Relaxed structures: Y2Si2O7

In Y2Si2O7, one Si atom in 6 was replaced by Ru, W or Re. All runs used one cell of 33 atoms, in which the atoms and the lattice relaxed.

Y2Si2O7 (C2/m), relaxed in HISS:
{"group": "C2/m", "cell": {"a": 6.848, "b": 8.974, "c": 4.719, "beta": 101.81}, "sites": [["O", "2c", 0, 0, 0.5], ["O", "4i", 0.1206, 0.5, 0.287], ["O", "8j", 0.2349, 0.1483, 0.2218], ["Si", "4i", 0.2176, 0, 0.412], ["Y", "4g", 0, 0.3072, 0]]}

Ru substituting for Si in Y2Si2O7 (C2/m), 1 in 6, relaxed in HSE06:
33
Lattice="-5.8626 0 -4.721 -4.3685 -4.5288 4.7348 -4.3685 4.5288 4.7348" pbc="T T T"
Ru -4.348 0 -2.844
O -6.276 0 -2.334
Si -7.826 0 -1.97
O -8.221 -1.33 -1.083
O -3.903 0 -1.084
O -8.221 1.33 -1.083
Y -6.801 -2.706 -0.115
Y -6.801 2.706 -0.115
O -8.748 -2.942 0.982
O -8.748 2.942 0.982
O -5.446 -1.355 1.076
O -5.446 1.355 1.076
O -9.73 0 1.405
O -2.854 0 1.385
Si -5.745 0 1.944
O -7.319 0 2.328
Si -8.871 0 2.787
O -11.871 0 3.412
O -4.955 0 3.364
O -5.754 -3.18 3.702
O -9.145 -1.329 3.708
O -9.145 1.329 3.708
O -5.754 3.18 3.702
Y -4.394 -1.697 4.708
Y -4.394 1.697 4.708
Y -7.769 -2.771 4.856
Y -7.769 2.771 4.856
O -6.392 -1.331 5.821
O -6.392 1.331 5.821
O -10.928 0 6.211
Si -6.756 0 6.691
O -8.391 0 6.926
Si -9.919 0 7.543

Ru substituting for Si in Y2Si2O7 (C2/m), 1 in 6, relaxed in PBEsol:
33
Lattice="-5.8665 0 -4.7263 -4.3582 -4.5079 4.7237 -4.3582 4.5079 4.7237" pbc="T T T"
Ru -4.337 0 -2.849
O -6.267 0 -2.35
Si -7.828 0 -1.988
O -8.228 -1.336 -1.096
O -3.912 0 -1.079
O -8.228 1.336 -1.096
Y -6.796 -2.687 -0.121
Y -6.796 2.687 -0.121
O -8.735 -2.903 0.982
O -8.735 2.903 0.982
O -5.429 -1.366 1.068
O -5.429 1.366 1.068
O -9.739 0 1.377
O -2.864 0 1.368
Si -5.726 0 1.934
O -7.312 0 2.302
Si -8.87 0 2.764
O -11.849 0 3.406
O -4.939 0 3.365
O -5.757 -3.152 3.691
O -9.139 -1.335 3.691
O -9.139 1.335 3.691
O -5.757 3.152 3.691
Y -4.386 -1.698 4.697
Y -4.386 1.698 4.697
Y -7.756 -2.747 4.833
Y -7.756 2.747 4.833
O -6.366 -1.339 5.806
O -6.366 1.339 5.806
O -10.912 0 6.173
Si -6.728 0 6.679
O -8.373 0 6.901
Si -9.908 0 7.518

Ru substituting for Si in Y2Si2O7 (C2/m), 1 in 6, relaxed in r2SCAN:
33
Lattice="-5.8938 0 -4.7295 -4.3776 -4.5195 4.7257 -4.3776 4.5195 4.7257" pbc="T T T"
Ru -4.365 0 -2.845
O -6.305 0 -2.327
Si -7.866 0 -1.988
O -8.27 -1.331 -1.106
O -3.94 0 -1.074
O -8.27 1.331 -1.106
Y -6.824 -2.689 -0.132
Y -6.824 2.689 -0.132
O -8.77 -2.914 0.98
O -8.77 2.914 0.98
O -5.459 -1.357 1.075
O -5.459 1.357 1.075
O -9.766 0 1.383
O -2.855 0 1.371
Si -5.765 0 1.939
O -7.345 0 2.305
Si -8.9 0 2.76
O -11.921 0 3.401
O -4.977 0 3.36
O -5.779 -3.172 3.681
O -9.174 -1.328 3.684
O -9.174 1.328 3.684
O -5.779 3.172 3.681
Y -4.406 -1.703 4.699
Y -4.406 1.703 4.699
Y -7.791 -2.753 4.841
Y -7.791 2.753 4.841
O -6.398 -1.332 5.818
O -6.398 1.332 5.818
O -10.947 0 6.177
Si -6.769 0 6.685
O -8.409 0 6.904
Si -9.943 0 7.51

Ru substituting for Si in Y2Si2O7 (C2/m), 1 in 6, relaxed in HISS:
33
Lattice="-5.852 0 -4.7101 -4.3538 -4.5168 4.7154 -4.3538 4.5168 4.7154" pbc="T T T"
Ru -4.341 0 -2.835
O -6.264 0 -2.328
Si -7.81 0 -1.972
O -8.203 -1.323 -1.091
O -3.896 0 -1.084
O -8.203 1.323 -1.091
Y -6.783 -2.696 -0.121
Y -6.783 2.696 -0.121
O -8.727 -2.938 0.975
O -8.727 2.938 0.975
O -5.431 -1.347 1.071
O -5.431 1.347 1.071
O -9.702 0 1.395
O -2.839 0 1.378
Si -5.73 0 1.934
O -7.298 0 2.313
Si -8.845 0 2.768
O -4.945 0 3.346
O -11.843 0 3.391
O -5.738 -3.176 3.679
O -9.118 -1.321 3.686
O -9.118 1.321 3.686
O -5.738 3.176 3.679
Y -4.377 -1.694 4.688
Y -4.377 1.694 4.688
Y -7.745 -2.761 4.834
Y -7.745 2.761 4.834
O -6.369 -1.324 5.801
O -6.369 1.324 5.801
O -10.898 0 6.183
Si -6.733 0 6.665
O -8.363 0 6.897
Si -9.888 0 7.504

W substituting for Si in Y2Si2O7 (C2/m), 1 in 6, spin-polarized, relaxed in HSE06:
33
Lattice="-5.8551 0 -4.7464 -4.3769 -4.5389 4.7784 -4.3769 4.5389 4.7784" pbc="T T T"
W -4.378 0 -2.85
O -6.291 0 -2.309
Si -7.856 0 -1.961
O -8.225 -1.334 -1.09
O -8.225 1.334 -1.09
O -3.904 0 -1.041
Y -6.807 -2.711 -0.107
Y -6.807 2.711 -0.107
O -8.747 -2.912 0.969
O -8.747 2.912 0.969
O -5.457 -1.354 1.089
O -5.457 1.354 1.089
O -9.732 0 1.432
O -2.851 0 1.403
Si -5.755 0 1.963
O -7.324 0 2.368
Si -8.879 0 2.821
O -4.952 0 3.378
O -11.861 0 3.453
O -5.754 -3.193 3.745
O -9.152 -1.334 3.745
O -9.152 1.334 3.745
O -5.754 3.193 3.745
Y -4.399 -1.689 4.742
Y -4.399 1.689 4.742
Y -7.778 -2.779 4.919
Y -7.778 2.779 4.919
O -6.396 -1.331 5.88
O -6.396 1.331 5.88
O -10.92 0 6.288
Si -6.754 0 6.754
O -8.388 0 7.009
Si -9.915 0 7.625

W substituting for Si in Y2Si2O7 (C2/m), 1 in 6, spin-polarized, relaxed in PBEsol:
33
Lattice="-5.8595 0 -4.7521 -4.3642 -4.517 4.7645 -4.3642 4.517 4.7645" pbc="T T T"
W -4.372 0 -2.852
O -6.284 0 -2.343
Si -7.859 0 -1.983
O -8.223 -1.342 -1.104
O -8.223 1.342 -1.104
O -3.927 0 -1.042
Y -6.802 -2.698 -0.107
Y -6.802 2.698 -0.107
O -8.738 -2.882 0.968
O -8.738 2.882 0.968
O -5.438 -1.365 1.078
O -5.438 1.365 1.078
O -9.735 0 1.4
O -2.861 0 1.383
Si -5.733 0 1.951
O -7.312 0 2.345
Si -8.877 0 2.795
O -11.831 0 3.441
O -4.928 0 3.375
O -5.76 -3.165 3.732
O -9.146 -1.339 3.724
O -9.146 1.339 3.724
O -5.76 3.165 3.732
Y -4.388 -1.69 4.727
Y -4.388 1.69 4.727
Y -7.763 -2.753 4.889
Y -7.763 2.753 4.889
O -6.365 -1.339 5.86
O -6.365 1.339 5.86
O -10.899 0 6.249
Si -6.718 0 6.738
O -8.362 0 6.983
Si -9.896 0 7.596

W substituting for Si in Y2Si2O7 (C2/m), 1 in 6, spin-polarized, relaxed in r2SCAN:
33
Lattice="-5.8807 0 -4.7517 -4.387 -4.5287 4.7725 -4.387 4.5287 4.7725" pbc="T T T"
W -4.405 0 -2.844
O -6.315 0 -2.279
Si -7.892 0 -1.97
O -8.27 -1.337 -1.106
O -8.27 1.337 -1.106
O -3.938 0 -1.033
Y -6.827 -2.697 -0.118
Y -6.827 2.697 -0.118
O -8.765 -2.896 0.972
O -8.765 2.896 0.972
O -5.467 -1.355 1.091
O -5.467 1.355 1.091
O -9.762 0 1.416
O -2.843 0 1.39
Si -5.772 0 1.961
O -7.346 0 2.351
Si -8.905 0 2.801
O -11.907 0 3.447
O -4.97 0 3.377
O -5.779 -3.185 3.726
O -9.18 -1.333 3.726
O -9.18 1.333 3.726
O -5.779 3.185 3.726
Y -4.412 -1.696 4.736
Y -4.412 1.696 4.736
Y -7.799 -2.761 4.907
Y -7.799 2.761 4.907
O -6.402 -1.332 5.88
O -6.402 1.332 5.88
O -10.947 0 6.261
Si -6.769 0 6.752
O -8.409 0 6.987
Si -9.942 0 7.596

W substituting for Si in Y2Si2O7 (C2/m), 1 in 6, spin-polarized, relaxed in HISS:
33
Lattice="-5.8465 0 -4.7368 -4.3632 -4.5263 4.7598 -4.3632 4.5263 4.7598" pbc="T T T"
W -4.371 0 -2.841
O -6.283 0 -2.296
Si -7.843 0 -1.963
O -8.213 -1.328 -1.098
O -8.213 1.328 -1.098
O -3.893 0 -1.039
Y -6.79 -2.699 -0.117
Y -6.79 2.699 -0.117
O -8.726 -2.905 0.959
O -8.726 2.905 0.959
O -5.443 -1.346 1.083
O -5.443 1.346 1.083
O -9.707 0 1.423
O -2.837 0 1.397
Si -5.742 0 1.952
O -7.306 0 2.349
Si -8.855 0 2.801
O -11.837 0 3.433
O -4.945 0 3.361
O -5.74 -3.188 3.723
O -9.126 -1.326 3.723
O -9.126 1.326 3.723
O -5.74 3.188 3.723
Y -4.386 -1.685 4.723
Y -4.386 1.685 4.723
Y -7.755 -2.769 4.899
Y -7.755 2.769 4.899
O -6.375 -1.324 5.862
O -6.375 1.324 5.862
O -10.892 0 6.259
Si -6.734 0 6.732
O -8.363 0 6.981
Si -9.887 0 7.587

Re substituting for Si in Y2Si2O7 (C2/m), 1 in 6, spin-polarized, relaxed in HSE06:
33
Lattice="-5.8539 0 -4.7239 -4.3696 -4.5401 4.7468 -4.3696 4.5401 4.7468" pbc="T T T"
Re -4.344 0 -2.902
O -6.267 0 -2.331
Si -7.824 0 -1.968
O -8.207 -1.334 -1.089
O -3.908 0 -1.079
O -8.207 1.334 -1.089
Y -6.8 -2.719 -0.107
Y -6.8 2.719 -0.107
O -8.729 -2.868 1.046
O -8.729 2.868 1.046
O -5.454 -1.356 1.084
O -5.454 1.356 1.084
O -9.73 0 1.419
O -2.853 0 1.388
Si -5.751 0 1.95
O -7.318 0 2.355
Si -8.874 0 2.804
O -11.878 0 3.425
O -4.948 0 3.366
O -5.74 -3.192 3.718
O -9.151 -1.329 3.726
O -9.151 1.329 3.726
O -5.74 3.192 3.718
Y -4.394 -1.689 4.714
Y -4.394 1.689 4.714
Y -7.774 -2.792 4.863
Y -7.774 2.792 4.863
O -6.394 -1.333 5.826
O -6.394 1.333 5.826
O -10.908 0 6.231
Si -6.755 0 6.694
O -8.387 0 6.941
Si -9.904 0 7.572

Re substituting for Si in Y2Si2O7 (C2/m), 1 in 6, spin-polarized, relaxed in PBEsol:
33
Lattice="-5.8639 0 -4.7428 -4.345 -4.5229 4.726 -4.345 4.5229 4.726" pbc="T T T"
Re -4.327 0 -2.927
O -6.261 0 -2.439
Si -7.816 0 -2.019
O -8.187 -1.34 -1.123
O -3.891 0 -1.113
O -8.187 1.34 -1.123
Y -6.804 -2.726 -0.109
Y -6.804 2.726 -0.109
O -8.733 -2.828 1.043
O -8.733 2.828 1.043
O -5.437 -1.367 1.057
O -5.437 1.367 1.057
O -9.726 0 1.371
O -2.874 0 1.367
Si -5.725 0 1.924
O -7.302 0 2.324
Si -8.866 0 2.766
O -4.918 0 3.348
O -11.83 0 3.378
O -5.722 -3.165 3.71
O -9.137 -1.336 3.696
O -9.137 1.336 3.696
O -5.722 3.165 3.71
Y -4.368 -1.683 4.688
Y -4.368 1.683 4.688
Y -7.748 -2.768 4.823
Y -7.748 2.768 4.823
O -6.354 -1.341 5.786
O -6.354 1.341 5.786
O -10.859 0 6.201
Si -6.703 0 6.661
O -8.34 0 6.91
Si -9.858 0 7.549

Re substituting for Si in Y2Si2O7 (C2/m), 1 in 6, spin-polarized, relaxed in r2SCAN:
33
Lattice="-5.8762 0 -4.7262 -4.385 -4.52 4.7476 -4.385 4.52 4.7476" pbc="T T T"
Re -4.373 0 -2.896
O -6.285 0 -2.249
Si -7.865 0 -1.966
O -8.265 -1.337 -1.099
O -3.976 0 -1.064
O -8.265 1.337 -1.099
Y -6.813 -2.688 -0.121
Y -6.813 2.688 -0.121
O -8.73 -2.837 1.064
O -5.459 -1.358 1.1
O -5.459 1.358 1.1
O -8.73 2.837 1.064
O -9.764 0 1.41
O -2.832 0 1.372
Si -5.766 0 1.96
O -7.342 0 2.345
Si -8.9 0 2.789
O -11.938 0 3.437
O -4.968 0 3.379
O -5.779 -3.176 3.694
O -9.183 -1.327 3.713
O -9.183 1.327 3.713
O -5.779 3.176 3.694
Y -4.411 -1.7 4.717
Y -4.411 1.7 4.717
Y -7.8 -2.767 4.857
Y -7.8 2.767 4.857
O -6.404 -1.333 5.84
O -6.404 1.333 5.84
O -10.946 0 6.202
Si -6.78 0 6.703
O -8.42 0 6.922
Si -9.945 0 7.542

Re substituting for Si in Y2Si2O7 (C2/m), 1 in 6, spin-polarized, relaxed in HISS:
33
Lattice="-5.843 0 -4.7106 -4.3577 -4.5279 4.7288 -4.3577 4.5279 4.7288" pbc="T T T"
Re -4.34 0 -2.89
O -6.26 0 -2.317
Si -7.812 0 -1.966
O -8.195 -1.327 -1.093
O -3.903 0 -1.072
O -8.195 1.327 -1.093
Y -6.78 -2.705 -0.115
Y -6.78 2.705 -0.115
O -8.705 -2.862 1.039
O -8.705 2.862 1.039
O -5.439 -1.349 1.081
O -5.439 1.349 1.081
O -9.706 0 1.413
O -2.84 0 1.382
Si -5.737 0 1.942
O -7.3 0 2.339
Si -8.848 0 2.787
O -11.857 0 3.412
O -4.941 0 3.352
O -5.728 -3.188 3.694
O -9.125 -1.321 3.707
O -9.125 1.321 3.707
O -5.728 3.188 3.694
Y -4.381 -1.686 4.697
Y -4.381 1.686 4.697
Y -7.752 -2.781 4.844
Y -7.752 2.781 4.844
O -6.374 -1.326 5.812
O -6.374 1.326 5.812
O -10.885 0 6.202
Si -6.738 0 6.673
O -8.365 0 6.913
Si -9.88 0 7.532
